Relaxed structures: Y2Pd3AgAl4

One point defect at a time was put into Y2Pd3AgAl4: Al vacancy (site 2 of 3); Pd vacancy (4-fold site). The perfect cell has 30 atoms. Its lattice was held, and the atoms relaxed.

Y2Pd3AgAl4 (P-4m2), relaxed in r2SCAN:
{"group": "P-4m2", "cell": {"a": 4.188, "c": 10.67}, "sites": [["Ag", "1b", 0.5, 0.5, 0], ["Al", "1c", 0.5, 0.5, 0.5], ["Al", "1d", 0, 0, 0.5], ["Al", "2g", 0, 0.5, 0.863], ["Pd", "1a", 0, 0, 0], ["Pd", "2g", 0, 0.5, 0.633], ["Y", "2g", 0, 0.5, 0.2579]]}

Y2Pd3AgAl4 (started in P-4m2), relaxed in PBEsol (doubtful: it relaxed to a cell whose proportions differ from the given one's by over 8%):
{"group": "C222", "cell": {"a": 5.874, "b": 5.876, "c": 10.645}, "sites": [["Ag", "2b", 0, 0.5, 0], ["Al", "2c", 0, 0.5, 0.5], ["Al", "2d", 0, 0, 0.5], ["Al", "4k", 0.25, 0.25, 0.137], ["Pd", "2a", 0, 0, 0], ["Pd", "4k", 0.25, 0.25, 0.3663], ["Y", "4k", 0.25, 0.25, 0.7427]]}

A neutral Al vacancy (site 2 of 3) in Y2Pd3AgAl4 (P-4m2), 30-atom cell, relaxed in r2SCAN:
{"group": "C222", "cell": {"a": 5.923, "b": 17.769, "c": 10.67}, "sites": [["Ag", "2b", 0, 0.5, 0], ["Ag", "4g", 0, 0.1648, 0], ["Al", "2c", 0, 0.5, 0.5], ["Al", "4h", 0, 0.17, 0.5], ["Al", "4h", 0, 0.3368, 0.5], ["Al", "4k", 0.25, 0.25, 0.8648], ["Al", "8l", 0.2475, 0.0824, 0.143], ["Pd", "2a", 0, 0, 0], ["Pd", "4g", 0, 0.335, 0], ["Pd", "4k", 0.25, 0.25, 0.6328], ["Pd", "8l", 0.2236, 0.076, 0.3774], ["Y", "4k", 0.25, 0.25, 0.2551], ["Y", "8l", 0.245, 0.4155, 0.741]]}

A neutral Al vacancy (site 2 of 3) in Y2Pd3AgAl4 (P-4m2), 30-atom cell, relaxed in PBEsol (doubtful: it relaxed to a cell whose proportions differ from the given one's by over 8%):
{"group": "C222", "cell": {"a": 5.874, "b": 17.627, "c": 10.645}, "sites": [["Ag", "2b", 0, 0.5, 0], ["Ag", "4g", 0, 0.1643, 0], ["Al", "2c", 0, 0.5, 0.5], ["Al", "4h", 0, 0.1707, 0.5], ["Al", "4h", 0, 0.3379, 0.5], ["Al", "4k", 0.25, 0.25, 0.865], ["Al", "8l", 0.2477, 0.0823, 0.1452], ["Pd", "2a", 0, 0, 0], ["Pd", "4g", 0, 0.3354, 0], ["Pd", "4k", 0.25, 0.25, 0.6335], ["Pd", "8l", 0.2136, 0.073, 0.3799], ["Y", "4k", 0.25, 0.25, 0.2548], ["Y", "8l", 0.244, 0.4152, 0.7415]]}

A neutral Pd vacancy (4-fold site) in Y2Pd3AgAl4 (P-4m2), 30-atom cell, relaxed in r2SCAN:
{"group": "C222", "cell": {"a": 5.923, "b": 17.769, "c": 10.67}, "sites": [["Ag", "2b", 0, 0.5, 0], ["Ag", "4g", 0, 0.1711, 0], ["Al", "2c", 0, 0.5, 0.5], ["Al", "2d", 0, 0, 0.5], ["Al", "4h", 0, 0.1641, 0.5], ["Al", "4h", 0, 0.3367, 0.5], ["Al", "4k", 0.25, 0.25, 0.8587], ["Al", "8l", 0.2443, 0.0842, 0.1311], ["Pd", "4g", 0, 0.3348, 0], ["Pd", "4k", 0.25, 0.25, 0.6277], ["Pd", "8l", 0.2466, 0.0815, 0.3616], ["Y", "4k", 0.25, 0.25, 0.2619], ["Y", "8l", 0.2421, 0.4161, 0.7439]]}

A neutral Pd vacancy (4-fold site) in Y2Pd3AgAl4 (P-4m2), 30-atom cell, relaxed in PBEsol (doubtful: it relaxed to a cell whose proportions differ from the given one's by over 8%):
{"group": "C222", "cell": {"a": 5.874, "b": 17.627, "c": 10.645}, "sites": [["Ag", "2b", 0, 0.5, 0], ["Ag", "4g", 0, 0.1728, 0], ["Al", "2c", 0, 0.5, 0.5], ["Al", "2d", 0, 0, 0.5], ["Al", "4h", 0, 0.1641, 0.5], ["Al", "4h", 0, 0.3364, 0.5], ["Al", "4k", 0.25, 0.25, 0.8588], ["Al", "8l", 0.2333, 0.0817, 0.1287], ["Pd", "4g", 0, 0.3364, 0], ["Pd", "4k", 0.25, 0.25, 0.629], ["Pd", "8l", 0.2463, 0.0815, 0.3602], ["Y", "4k", 0.25, 0.25, 0.2597], ["Y", "8l", 0.2373, 0.4157, 0.7445]]}
